CrFeCuGa (P4mm)

The starting structure is that of MnZn (Pm-3m), with Zn replaced by equal parts of Cu and Ga and Mn replaced by equal parts of Cr and Fe in one ordered arrangement.

Method
The geometry is from PBE (VASP, 500 eV cutoff) under symmetry constraints. Single-point runs followed with LAK (VASP) and all-electron LDA (FLEUR).

Computing times, on virtual CPUs of a shared server
Method | k-points | One run
PBE (VASP) | 9×9×6 | not given
LDA (FLEUR) | 9×9×6 | 16 min on 8 CPUs
LAK (VASP) | 9×9×6 | not given
One run is the wall time to compute the 8-atom cell from scratch, at fixed geometry with those k-points, plus any analysis of its bands, orbitals and charges, which differs between methods.

A machine-learned potential finds that this structure, once disturbed, distorts and gains at least 55 meV per atom. The density of states is a broadened average over interpolated bands, and can be 20% or more from the value at the Fermi level itself. Bulk CrFeCuGa was computed with one antiparallel order, which can lower its symmetry. At its relaxed geometry under PBE, the parallel order ends about 120 meV per magnetic atom higher, and no other order was tried.

Properties
Formation energy (eV/atom): PBE gives 0.152
Volume per atom (Å³): PBE gives 13.13
Density of states within 0.4 eV of E_F (states/eV per atom): PBE gives 0.78, LAK gives 0.51, LDA gives 0.95

It has no band gap in PBE, and the states at the Fermi level are mainly Fe d and Cr d. The machine-learned potential PET-OMat-S has no result, as it relaxes the crystal to another structure.

Stability
In PBE it is unstable against its elements.

Structure
The crystal is tetragonal (P4mm). Its 8-atom cell in JSON:
{"lattice_angstrom": [[-2.9225, -2.9225, 0.0], [-2.9225, 2.9225, 0.0], [0.0, 0.0, -6.1489]], "species": ["Cr", "Cr", "Fe", "Fe", "Cu", "Cu", "Ga", "Ga"], "fractional": [[0.0, 0.0, 0.4917], [0.5, 0.5, 0.4917], [0.0, 0.0, 0.0032], [0.5, 0.5, 0.0032], [0.5, 0.0, 0.2345], [0.0, 0.5, 0.2345], [0.5, 0.0, 0.7706], [0.0, 0.5, 0.7706]]}